Monoclinic ScGeSbTeSe3 from first principles

ScGeSbTeSe3 was built from ScGeSbTe4 (R3m; itself made from GeSb2Te4 by substitution) by replacing 75% of the Te by Se in an ordered pattern.

Structure relaxed by rev-vdW-DF2 in the program VASP.

Computing times, on virtual CPUs of a shared server
Method | k-points | One run
rev-vdW-DF2 (VASP) | 7×4×2 | 2.6 min on 8 CPUs
One run is the wall time to compute the 14-atom cell from scratch, at fixed geometry with those k-points, plus any analysis of its bands, orbitals and charges, which differs between methods.

The density of states is a broadened average over interpolated bands, and can be 20% or more from the value at the Fermi level itself. The orbitals' densities at the program's own Fermi level add up to more than the rev-vdW-DF2 density of states. Two such values in three are over 10% too low, and some by half.

Formation energy (eV/atom): rev-vdW-DF2 gives −0.717
Volume per atom (Å³): rev-vdW-DF2 gives 26.20
Density of states within 0.4 eV of E_F (states/eV per atom): rev-vdW-DF2 gives 0.12

It has no band gap in rev-vdW-DF2.

Its rev-vdW-DF2 energy of mixing from ScGeSbTe4 and ScGeSbSe4 in the R3m structure is −21 meV/atom.

The crystal is monoclinic (Pm). Its primitive cell in extended XYZ format, in Å:
14
Lattice="-1.9912 -3.4489 0 -5.9482 3.4342 0.0498 2.0658 -1.1927 -13.4267" pbc="T T T"
Sc 0.005 -0.003 -0.043
Sc -3.976 -0.004 -0.031
Ge -6.017 1.175 -3.753
Ge -1.96 1.132 -3.815
Sb 0.107 -2.361 -9.797
Sb -1.888 1.09 -9.687
Se -0.016 0.009 -5.159
Se -3.875 2.237 -8.179
Se 0.084 -0.049 -11.849
Se -3.871 -0.064 -11.835
Se -3.975 2.295 -1.419
Se -1.993 -1.148 -1.424
Te -4.008 0.015 -5.356
Te -1.856 -1.228 -7.889